Relaxed structures: Sn2Ge2Si3

One point defect at a time was put into Sn2Ge2Si3: Si vacancy (site 5 of 6); Si vacancy (site 6 of 6); Sn vacancy (next to 4 Si). The perfect cell has 28 atoms. Its lattice was held, and the atoms relaxed.

Sn2Ge2Si3 (P1), relaxed in PBEsol (our DFT code):
28
Lattice="6.8013 2.0521 -0.0209 -0.0005 8.2101 0.001 -1.2749 4.1066 12.2856" pbc="T T T"
Ge 4.222 2.053 0.723
Ge 4.222 6.158 0.724
Si 1.848 2.052 0.856
Si 1.848 6.157 0.856
Sn 1.119 4.104 2.212
Sn 1.119 8.209 2.212
Si 5.393 6.159 2.815
Si 5.392 10.264 2.815
Ge 4.864 4.105 4.054
Ge 4.864 8.21 4.055
Si 2.461 4.105 4.432
Si 2.461 8.211 4.432
Ge 1.797 6.157 5.579
Ge 1.797 10.263 5.58
Si -0.578 6.159 6.101
Si -0.578 10.264 6.102
Si 5.746 6.158 7.277
Si 5.746 10.263 7.277
Sn 3.198 6.159 7.815
Sn 3.198 10.264 7.815
Ge 2.422 4.106 9.201
Ge 2.422 8.211 9.202
Si 0.051 4.106 9.377
Si 0.051 8.211 9.377
Sn -0.532 6.158 10.806
Sn -0.532 10.263 10.807
Sn 3.588 8.212 11.547
Sn 3.588 12.317 11.547

Sn2Ge2Si3 (P1), relaxed in HSE06 (our DFT code):
28
Lattice="6.8209 2.0607 -0.0253 0.0067 8.2203 -0.0022 -1.2811 4.1058 12.3201" pbc="T T T"
Ge 4.237 2.059 0.712
Ge 4.24 6.169 0.711
Si 1.858 2.055 0.858
Si 1.861 6.166 0.857
Sn 1.131 4.111 2.216
Sn 1.134 8.221 2.215
Si 5.415 6.168 2.807
Si 5.418 10.278 2.806
Ge 4.881 4.113 4.057
Ge 4.884 8.223 4.056
Si 2.468 4.11 4.44
Si 2.472 8.221 4.439
Ge 1.806 6.166 5.598
Ge 1.809 10.276 5.597
Si -0.579 6.163 6.118
Si -0.576 10.273 6.117
Si 5.758 6.169 7.301
Si 5.761 10.279 7.3
Sn 3.203 6.165 7.836
Sn 3.207 10.275 7.835
Ge 2.423 4.11 9.225
Ge 2.426 8.221 9.224
Si 0.048 4.108 9.41
Si 0.051 8.218 9.409
Sn -0.535 6.163 10.843
Sn -0.532 10.273 10.842
Sn 3.599 8.219 11.566
Sn 3.603 12.329 11.565

A neutral Si vacancy (site 6 of 6) in Sn2Ge2Si3 (P1), 28-atom cell, relaxed in PBEsol (our DFT code):
27
Lattice="6.8013 2.0521 -0.0209 -0.0005 8.2101 0.001 -1.2749 4.1066 12.2856" pbc="T T T"
Ge 4.253 2.049 0.679
Si 1.885 2.06 0.87
Ge 3.652 6.15 0.956
Sn 1.233 4.384 1.908
Sn 1.268 7.986 2.01
Si 5.431 6.222 2.678
Si 5.496 10.227 2.756
Ge 4.974 4.138 3.951
Ge 4.917 8.2 4.05
Si 2.503 4.168 4.274
Si 2.495 8.195 4.35
Ge 1.806 10.299 5.436
Ge 1.831 6.159 5.547
Si -0.557 2.066 6.07
Si -0.545 6.15 6.141
Si 5.761 6.121 7.34
Si 5.764 10.291 7.298
Sn 3.177 10.284 7.741
Sn 3.179 6.145 7.84
Ge 2.412 8.241 9.232
Ge 2.374 12.286 9.261
Si 0.042 8.285 9.445
Si -0.018 3.968 9.523
Sn -0.528 6.162 10.827
Sn -0.482 10.158 11.274
Sn 3.544 8.364 11.627
Sn 3.486 12.142 11.657

A neutral Si vacancy (site 6 of 6) in Sn2Ge2Si3 (P1), 28-atom cell, relaxed in vdW-DF2 (VASP):
27
Lattice="7.0644 2.1253 -0.0235 -0.0038 8.5138 0.0062 -1.3317 4.2668 12.776" pbc="T T T"
Ge 4.42 2.117 0.694
Si 1.972 2.132 0.859
Ge 3.884 6.388 0.929
Sn 1.237 4.417 2.118
Sn 1.259 8.407 2.21
Si 5.598 6.426 2.826
Si 5.645 10.621 2.884
Ge 5.126 4.28 4.165
Ge 5.089 8.501 4.222
Si 2.577 4.299 4.52
Si 2.583 8.509 4.577
Ge 1.857 10.667 5.725
Ge 1.877 6.39 5.789
Si -0.585 6.39 6.38
Si -0.594 10.651 6.35
Si 5.993 6.365 7.607
Si 5.977 10.654 7.589
Sn 3.328 6.385 8.134
Sn 3.311 10.666 8.093
Ge 2.474 4.261 9.606
Ge 2.482 8.53 9.582
Si 0 4.166 9.818
Si 0.029 8.569 9.767
Sn -0.559 6.392 11.222
Sn -0.454 10.575 11.557
Sn 3.681 8.65 12.057
Sn 3.68 12.628 12.082

A neutral Si vacancy (site 6 of 6) in Sn2Ge2Si3 (P1), 28-atom cell, relaxed in r2SCAN (our DFT code):
27
Lattice="6.8247 2.0619 -0.0245 0.0068 8.2251 -0.0055 -1.2788 4.1032 12.3159" pbc="T T T"
Ge 4.273 2.069 0.677
Si 1.906 2.069 0.843
Ge 3.763 6.184 0.924
Sn 1.231 4.365 1.916
Sn 1.285 8.067 2.065
Si 5.454 6.231 2.702
Si 5.511 10.252 2.755
Ge 4.982 4.143 3.974
Ge 4.94 8.22 4.059
Si 2.505 4.176 4.292
Si 2.517 8.215 4.391
Ge 1.818 10.321 5.468
Ge 1.84 6.168 5.572
Si -0.561 2.059 6.093
Si -0.544 6.153 6.153
Si 5.779 10.3 7.31
Si 5.777 6.127 7.36
Sn 3.19 10.297 7.775
Sn 3.192 6.152 7.865
Ge 2.421 8.246 9.233
Ge 2.396 12.308 9.259
Si -0.008 3.972 9.547
Si 0.046 8.245 9.453
Sn -0.543 6.147 10.845
Sn -0.52 10.138 11.199
Sn 3.547 8.358 11.629
Sn 3.496 12.198 11.658

A neutral Si vacancy (site 6 of 6) in Sn2Ge2Si3 (P1), 28-atom cell, relaxed in HSE06 (our DFT code):
27
Lattice="6.8209 2.0607 -0.0253 0.0067 8.2203 -0.0022 -1.2811 4.1058 12.3201" pbc="T T T"
Ge 4.277 2.041 0.672
Si 1.907 2.076 0.812
Ge 3.794 6.081 0.921
Sn 1.282 4.38 1.933
Sn 1.219 8.112 2.067
Si 5.479 6.227 2.699
Si 5.478 10.255 2.772
Ge 4.982 4.155 3.993
Ge 4.935 8.213 4.059
Si 2.515 4.176 4.313
Si 2.507 8.192 4.377
Ge 1.822 10.308 5.471
Ge 1.829 6.164 5.585
Si -0.556 2.067 6.105
Si -0.554 6.16 6.166
Si 5.779 10.312 7.331
Si 5.762 6.139 7.363
Sn 3.195 10.286 7.777
Sn 3.183 6.154 7.876
Ge 2.428 8.25 9.236
Ge 2.395 12.293 9.25
Si -0.008 4 9.539
Si 0.048 8.277 9.484
Sn -0.533 6.166 10.825
Sn -0.565 10.197 11.188
Sn 3.576 8.31 11.614
Sn 3.44 12.144 11.678
